Monoclinic Cd3Zn3Te2S2Se2 from first principles

Cd3Zn3Te2S2Se2 was derived from Cd3Zn3S4Se2 (Cm; itself made from ZnS by substitution) by replacing 50% of the S by Te in an ordered pattern.

Our DFT code relaxed the cell in HSE06, with our DFT code's soft PAW datasets, plane waves to 420 eV, Gaussian smearing of 0.02 eV, and energies, forces and stresses corrected to twice the k-points along each axis by r2SCAN's change. That geometry also served for G0W0@PBE (VASP).

Computing times, on virtual CPUs of a shared Intel Xeon server
Method | k-points | One run
HSE06 (our DFT code) | 5×3×5 | 7.7 min on 16 CPUs
r2SCAN (our DFT code) | 6×3×6 | 2.8 min on 8 CPUs
r2SCAN+rVV10 (our DFT code) | 6×3×6 | 94 s on 8 CPUs
r2SCANh (our DFT code) | 4×2×4 | 5.8 min on 16 CPUs
G0W0@PBE (VASP) | 2×1×2 | not given
One run is the wall time to compute the 12-atom cell from scratch, at fixed geometry with those k-points, plus any analysis of its bands, orbitals and charges, which differs between methods. Semilocal runs correct the energies, forces and stresses of HSE06 (our DFT code) and r2SCANh (our DFT code) for a coarse k-mesh, and a single run's time leaves them out.

The G0W0@PBE gap is rough, as its basis and k-mesh aren't fully converged. Spin-orbit coupling is left out of the properties listed below, though the crystal holds Te. The formation energy's elemental references include the S8 molecule.

The crystal is monoclinic (Cm). Its primitive cell in extended XYZ format, in Å:
12
Lattice="0 4.2157 0 -1.9854 0 8.285 9.1844 -2.1079 -0.0577" pbc="T T T"
Te 4.391 2.108 1.15
Te -0.265 0 6.59
S 6.758 0 3.634
S 1.012 0 2.355
Zn 9.102 2.108 0.177
Zn 2.245 2.108 2.707
Zn 5.913 0 1.462
Se 3.354 2.108 4.965
Se 5.767 0 8.064
Cd 4.92 0 5.451
Cd 8.166 2.108 3.86
Cd 1.512 2.108 6.82

Method | Band gap (eV) | Formation energy (eV/atom) | Volume per atom (Å³)
HSE06 | 1.22 | −0.722 | 26.69
G0W0@PBE | 1.02 | n/a | n/a

In HSE06 the gap is direct. PBEsol+D3(BJ) in the program VASP disagrees on the band gap, giving 0.22 eV. BEEF-vdW typically makes a semiconductor's gap 0.9 eV too narrow. BEEF-vdW in the program VASP disagrees on the band gap, giving 0.27 eV.

At 0 K, the machine-learned potential PET-OMat-S finds no imaginary vibration in a supercell of 24 atoms. Its HSE06 energy of mixing from Cd3Zn3S4Se2 and Cd3Zn3Te4Se2 in the Cm structure is +21 meV/atom.